Monoclinic Hg4O2TeS from first principles

Hg4O2TeS was derived from Cd2OS (Cm) by replacing Cd by Hg, then replacing 50% of the S by Te in an ordered pattern.

We optimised the atoms and lattice with plane-wave r2SCAN in our DFT code, keeping the symmetry. For comparison we relaxed it with the hybrid HSE06 (our DFT code), PBEsol (our DFT code) and the machine-learned potential MACE-MPA-0.

Computing times, on virtual CPUs of a shared AMD EPYC server
Method | k-points | One run
r2SCAN (our DFT code) | 9×9×6 | 2.8 min on 2 CPUs
PBEsol (our DFT code) | 9×9×6 | 3.2 min on 1 CPU
SCAN (VASP) | 9×9×6 | not given
HISS (our DFT code) | 9×9×6 | 2 min on 16 CPUs
HSE06 (our DFT code) | 9×9×6 | 1.7 min on 16 CPUs
HSE06 (VASP) | 8×8×6 | not given
MACE-MPA-0 | n/a | under 1 s on 1 CPU
One run is the wall time to compute the 8-atom cell from scratch, at fixed geometry with those k-points, plus any analysis of its bands, orbitals and charges, which differs between methods. HSE06 (VASP) takes its exact exchange from every second k-point along each axis.

The formation energy's elemental references include the S8 molecule. HSE06 tends to make a metal's bands too wide and its moments too large, so a GGA is often nearer to measurement. The density of states is a broadened average over interpolated bands, and can be 20% or more from the value at the Fermi level itself.

The crystal is monoclinic, Cm (No. 8), with a = 13.562 Å, b = 3.887 Å, c = 6.878 Å, β = 97.8°. Its sites are O 2a (0.1759, 0, 0.997), 2a (0.9180, 0, 0.269); Te 2a (0.3992, 0, 0.826); S 2a (0.6434, 0, 0.432); Hg 2a (0.0366, 0, 0.094), 2a (0.1973, 0, 0.663), 2a (0.4491, 0, 0.462), 2a (0.7589, 0, 0.130).

Property | r2SCAN | HSE06 | PBEsol | MACE-MPA-0
Formation energy (eV/atom) | −0.179 | −0.122 | −0.166 | −0.216
Volume per atom (Å³) | 22.45 | 22.78 | 21.69 | 23.87
Bulk modulus (GPa) | n/a | n/a | n/a | 54
Density of states within 0.4 eV of E_F (states/eV per atom) | 0.14 | 0.08 | 0.15 | n/a

It has no band gap in r2SCAN. It has none in HISS or HSE06 either.

At 0 K, r2SCAN finds no imaginary vibration at the zone centre.